Computed properties of HfTa2Nb4N7 (C2/m)

The starting structure is that of NbN (Fm-3m), with 2/7 of the Nb replaced by Ta and 1/7 of the Nb replaced by Hf in one ordered arrangement.

Method
VASP relaxed the cell in PBE, with PBE PAW potentials (N, Nb_sv, Hf_pv, Ta_pv), a 520 eV cutoff, Gaussian smearing of 0.1 eV. A copy was also relaxed with the machine-learned potential SevenNet-0 and r2SCAN (VASP).

Computing times, on virtual CPUs of a shared server
Method | k-points | One run
PBE (VASP) | 10×10×3 | 3.5 min on 6 CPUs
r2SCAN (VASP) | 10×10×3 | 4 min on 12 CPUs
SevenNet-0 | n/a | under 1 s on 1 CPU
One run is the wall time to compute the 14-atom cell from scratch, at fixed geometry with those k-points, plus any analysis of its bands, orbitals and charges, which differs between methods.

The density of states is a broadened average over interpolated bands, and can be 20% or more from the value at the Fermi level itself.

Properties
Formation energy (eV/atom): PBE gives −1.110, SevenNet-0 gives −1.135
Volume per atom (Å³): PBE gives 10.95, SevenNet-0 gives 11.11, r2SCAN gives 11.06
Bulk modulus (GPa): SevenNet-0 gives 308
Density of states within 0.4 eV of E_F (states/eV per atom): PBE gives 0.37, r2SCAN gives 0.31

It has no band gap in PBE, and the states at the Fermi level are mainly Nb d and Ta d.

Stability
At 0 K, SevenNet-0 finds no imaginary vibration in a supercell of 56 atoms.

Structure
The crystal is monoclinic (C2/m). Its primitive cell in POSCAR format:
HfTa2Nb4N7
1.0
5.1549 -1.5533 0.0089
5.1549 1.5533 0.0089
-0.9208 0 9.5736
N Nb Hf Ta
7 4 1 2
Direct
0.7825 0.7825 0.6224
0.066 0.066 0.7908
0.3539 0.3539 0.9362
0.6461 0.6461 0.0638
0.934 0.934 0.2092
0.2175 0.2175 0.3776
0.5 0.5 0.5
0.7204 0.7204 0.8438
0.2796 0.2796 0.1562
0.5831 0.5831 0.2837
0.4169 0.4169 0.7163
0 0 0
0.8635 0.8635 0.4127
0.1365 0.1365 0.5873